Relaxed structures: NiMoO4

In NiMoO4, one Ni atom in 4 (site 1 of 2) was replaced by Mg or Mn. All runs used one cell of 24 atoms, in which the atoms and the lattice relaxed.

NiMoO4 (C2/m), spin-polarized, relaxed in LDA (SIESTA):
{"group": "C2/m", "cell": {"a": 9.372, "b": 8.55, "c": 7.593, "beta": 114.4}, "sites": [["Mo", "4h", 0, 0.2166, 0.5], ["Mo", "4i", 0.2178, 0, 0.8629], ["Ni", "4g", 0, 0.1847, 0], ["Ni", "4i", 0.1849, 0, 0.343], ["O", "4i", 0.15, 0, 0.0676], ["O", "4i", 0.1511, 0, 0.5842], ["O", "8j", 0.0024, 0.1499, 0.7428], ["O", "8j", 0.1588, 0.3381, 0.0768], ["O", "8j", 0.1621, 0.3401, 0.5818]]}

Mg substituting for Ni (site 1 of 2) in NiMoO4 (C2/m), 1 in 4, spin-polarized, relaxed in r2SCAN (VASP):
24
Lattice="4.7953 -4.3927 0.0088 4.7953 4.3927 0.0088 -3.1007 0 6.969" pbc="T T T"
Mg 4.795 -2.744 0.009
Ni 4.795 2.757 0.009
O 1.253 -0.013 0.429
O 6.093 1.377 0.544
O 6.106 -1.364 0.58
Mo 7.064 0.013 0.977
O 3.978 -3.064 1.839
O 3.988 3.063 1.844
Ni 0.721 -0.007 2.394
O 1.992 -1.416 2.936
O 6.847 0.008 2.89
O 1.996 1.404 2.927
Mo 3.245 -2.472 3.493
Mo 3.245 2.46 3.493
O 4.498 -1.416 4.051
O -0.357 0.008 4.097
O 4.493 1.404 4.06
Ni 5.769 -0.007 4.593
O 2.512 -3.064 5.148
O 2.502 3.063 5.143
Mo -0.574 0.013 6.009
O 0.384 -1.364 6.407
O 0.397 1.377 6.443
O 5.237 -0.013 6.558

Mg substituting for Ni (site 1 of 2) in NiMoO4 (C2/m), 1 in 4, spin-polarized, relaxed in PBEsol (VASP):
24
Lattice="4.7551 -4.3512 -0.016 4.7551 4.3512 -0.016 -3.1107 0 6.9893" pbc="T T T"
Mg 4.755 -2.727 -0.016
Ni 4.755 2.728 -0.016
O 1.243 -0.03 0.443
O 6.039 1.38 0.512
O 6.056 -1.36 0.566
Mo 7.022 0.018 0.945
O 3.931 -3.042 1.811
O 3.948 3.042 1.81
Ni 0.704 -0.006 2.394
O 1.945 -1.4 2.926
O 6.78 0.008 2.872
O 1.95 1.392 2.916
Mo 3.2 -2.464 3.479
Mo 3.2 2.458 3.479
O 4.455 -1.4 4.031
O 4.45 1.392 4.041
O -0.38 0.008 4.085
Ni 5.695 -0.006 4.563
O 2.468 -3.042 5.146
O 2.452 3.042 5.148
Mo -0.623 0.018 6.012
O 0.344 -1.36 6.392
O 0.361 1.38 6.446
O 5.157 -0.03 6.514

Mg substituting for Ni (site 1 of 2) in NiMoO4 (C2/m), 1 in 4, spin-polarized, relaxed in LDA (SIESTA):
24
Lattice="4.7093 -4.3068 -0.028 4.7093 4.3068 -0.028 -3.0984 0 6.9458" pbc="T T T"
Mg 4.709 -2.711 -0.028
Ni 4.709 2.702 -0.028
O 1.227 -0.041 0.456
O 5.975 1.39 0.489
O 5.999 -1.371 0.561
Mo 6.96 0.022 0.919
O 3.882 -3.02 1.775
O 3.904 3.021 1.771
Ni 0.688 -0.002 2.371
O 1.892 -1.382 2.895
O 6.711 0.01 2.85
O 1.9 1.378 2.88
Mo 3.16 -2.442 3.445
Mo 3.16 2.441 3.445
O 4.428 -1.382 3.995
O -0.391 0.01 4.04
O 4.421 1.378 4.01
Ni 5.632 -0.002 4.519
O 2.438 -3.02 5.114
O 2.417 3.021 5.119
Mo -0.64 0.022 5.971
O 0.321 -1.371 6.329
O 5.093 -0.041 6.434
O 0.345 1.39 6.401

Mn substituting for Ni (site 1 of 2) in NiMoO4 (C2/m), 1 in 4, spin-polarized, relaxed in r2SCAN (VASP):
24
Lattice="4.8116 -4.4128 0.0084 4.8116 4.4128 0.0084 -3.1117 0 7.0063" pbc="T T T"
Mn 4.812 -2.703 0.008
Ni 4.812 2.759 0.008
O 1.267 -0.051 0.426
O 6.121 1.382 0.536
O 6.144 -1.364 0.645
Mo 7.104 0.033 1
O 3.982 -3.087 1.852
O 4.012 3.078 1.868
Ni 0.73 -0.016 2.409
O 6.874 0.024 2.913
O 2.012 1.41 2.936
O 1.995 -1.429 2.958
Mo 3.256 -2.484 3.512
Mo 3.256 2.469 3.512
O 4.517 -1.429 4.065
O -0.363 0.024 4.11
O 4.5 1.41 4.087
Ni 5.782 -0.016 4.614
O 2.529 -3.087 5.171
O 2.5 3.078 5.155
Mo -0.592 0.033 6.024
O 0.367 -1.364 6.378
O 0.391 1.382 6.487
O 5.244 -0.051 6.597

Mn substituting for Ni (site 1 of 2) in NiMoO4 (C2/m), 1 in 4, spin-polarized, relaxed in PBEsol (VASP):
24
Lattice="4.7681 -4.3465 -0.0111 4.7681 4.3465 -0.0111 -3.1121 0 7.0091" pbc="T T T"
Mn 4.768 -2.675 -0.011
Ni 4.768 2.712 -0.011
O 1.249 -0.052 0.439
O 6.05 1.365 0.509
O 6.078 -1.383 0.632
Mo 7.052 0.023 0.968
O 3.94 -3.026 1.801
O 3.966 3.044 1.827
Ni 0.715 -0.005 2.402
O 1.945 -1.398 2.946
O 6.811 0.024 2.895
O 1.964 1.389 2.926
Mo 3.212 -2.455 3.493
Mo 3.212 2.455 3.493
O 4.479 -1.398 4.041
O -0.387 0.024 4.092
O 4.46 1.389 4.061
Ni 5.71 -0.005 4.585
O 2.484 -3.026 5.186
O 2.458 3.044 5.16
Mo -0.628 0.023 6.018
O 0.346 -1.383 6.355
O 5.176 -0.052 6.548
O 0.374 1.365 6.478

Mn substituting for Ni (site 1 of 2) in NiMoO4 (C2/m), 1 in 4, spin-polarized, relaxed in LDA (SIESTA) (doubtful):
24
Lattice="4.6684 -4.2297 -0.0452 4.6684 4.2297 -0.0452 -3.0971 0 6.9802" pbc="T T T"
Mn 4.668 -2.676 -0.045
Ni 4.668 2.657 -0.045
O 1.172 0.069 0.446
O 5.863 -1.421 0.451
O 5.907 1.368 0.499
Mo 6.873 -0.021 0.9
O 3.849 -2.916 1.688
O 3.828 2.968 1.748
Ni 0.672 -0.02 2.38
O 6.643 0.02 2.821
O 1.855 -1.365 2.907
O 1.845 1.346 2.901
Mo 3.12 -2.432 3.445
Mo 3.12 2.395 3.445
O 4.385 -1.365 3.983
O 4.395 1.346 3.989
O -0.403 0.02 4.069
Ni 5.568 -0.02 4.51
O 2.411 2.968 5.142
O 2.391 -2.916 5.202
Mo -0.633 -0.021 5.99
O 0.377 -1.421 6.439
O 5.068 0.069 6.444
O 0.333 1.368 6.391
